Crystal record: V4WSn (Cmmm)

V4WSn was modelled from V5Sn (Cmmm) by replacing 20% of the V by W in an ordered pattern.

We optimised the atoms and lattice with plane-wave r2SCAN in VASP, keeping the symmetry. For comparison we relaxed it with PBEsol (VASP) and the machine-learned potential PET-MAD-S 1.6.

Computing times, on virtual CPUs of a shared Intel Xeon server
Method | k-points | One run
r2SCAN (VASP) | 9×9×12 | not given
r2SCAN (GPAW) | 9×9×12 | 6.7 min on 8 CPUs
PBEsol (VASP) | 9×9×12 | not given
PET-MAD-S 1.6 | n/a | under 1 s on 1 CPU
One run is the wall time to compute the 6-atom cell from scratch, at fixed geometry with those k-points, plus any analysis of its bands, orbitals and charges, which differs between methods.

The density of states is a broadened average over interpolated bands, and can be 20% or more from the value at the Fermi level itself.

Orthorhombic, Cmmm (No. 65), with a = 4.406 Å, b = 12.482 Å, c = 3.273 Å
W 2a (0, 0, 0)
V 4i (0, 0.3200, 0), 4j (0, 0.1651, 1/2)
Sn 2c (0, 1/2, 1/2)

Method | Formation energy (eV/atom) | Volume per atom (Å³) | Bulk modulus (GPa) | Density of states within 0.4 eV of E_F (states/eV per atom)
r2SCAN | 0.089 | 15.00 | n/a | 0.85
PBEsol | 0.086 | 14.68 | n/a | 0.93
PET-MAD-S 1.6 | 0.062 | 15.01 | 192 | n/a

It has no band gap in r2SCAN, and the states at the Fermi level are mainly V d.

At 0 K, PET-MAD-S 1.6 finds no imaginary vibration in a supercell of 12 atoms. In r2SCAN it is unstable against its elements.